Monoclinic Ce2NiGe from first principles

This crystal was derived from La2IrGe (P21/m) by replacing La by Ce, then replacing Ir by Ni.

VASP relaxed the cell in PBEsol, with PBE PAW potentials (Ni, Ge_d, Ce), a 500 eV cutoff, Gaussian smearing of 0.1 eV. A copy was also relaxed with the machine-learned potential MACE-MPA-0.

Computing times, on virtual CPUs of a shared Intel Xeon server
Method | k-points | One run
PBEsol (VASP) | 6×9×5 | 2.4 min on 8 CPUs
MACE-MPA-0 | n/a | under 1 s on 1 CPU
One run is the wall time to compute the 8-atom cell from scratch, at fixed geometry with those k-points, plus any analysis of its bands, orbitals and charges, which differs between methods.

The properties listed below are for a state with no moment on Ni. The density of states is a broadened average over interpolated bands, and can be 20% or more from the value at the Fermi level itself.

Property | PBEsol | MACE-MPA-0
Formation energy (eV/atom) | −0.491 | −0.531
Volume per atom (Å³) | 20.99 | 22.70
Density of states at E_F (states/eV per atom) | 2.09 | n/a

It has no band gap in PBEsol, and the states at the Fermi level are mainly Ce f. PBEsol in the program GPAW has no result, as it didn't converge within the allowed steps.

At 0 K, MACE-MPA-0 finds almost no stiffness against one strain.

The crystal is monoclinic (P21/m). Its primitive cell in POSCAR format:
Ce2NiGe
1.0
5.8814 0 -0.0414
0 3.898 0
-2.8905 0 7.3444
Ge Ce Ni
2 4 2
Direct
0.6341 0.75 0.2951
0.3659 0.25 0.7049
0.1848 0.75 0.3955
0.8152 0.25 0.6045
0.7391 0.75 0.9438
0.2609 0.25 0.0562
0.1696 0.75 0.7835
0.8304 0.25 0.2165